Relaxed structures: HfSnS2Se2

Biaxial strain was applied to a sheet of HfSnS2Se2 in its plane. Positive strain is tensile. Only the atoms relaxed in the strained cells.

A sheet of HfSnS2Se2, -1.5% biaxial strain in its plane, relaxed in PBE (VASP):
6
Lattice="6.5088 0 0 0 3.6632 0 0 0 16.0962" pbc="T T F"
Se 2.313 0 6.523
Se 5.29 1.832 6.485
Sn 0.061 0 7.956
Hf 3.24 1.832 8.335
S 1.022 1.832 9.548
S 4.345 0 9.62

A sheet of HfSnS2Se2, +1.5% biaxial strain in its plane, relaxed in PBE (VASP):
6
Lattice="6.7071 0 0 0 3.7747 0 0 0 16.0962" pbc="T T F"
Se 5.455 1.887 6.547
Se 2.398 0 6.555
Sn 0.108 0 7.921
Hf 3.339 1.887 8.362
S 1.05 1.887 9.493
S 4.417 0 9.589

A sheet of HfSnS2Se2, +3% biaxial strain in its plane, relaxed in PBE (VASP):
6
Lattice="6.8062 0 0 0 3.8305 0 0 0 16.0962" pbc="T T F"
Se 2.5 0 6.526
Se 5.551 1.915 6.62
Sn 0.238 0 7.824
Hf 3.392 1.915 8.403
S 1.04 1.915 9.436
S 4.295 0 9.659
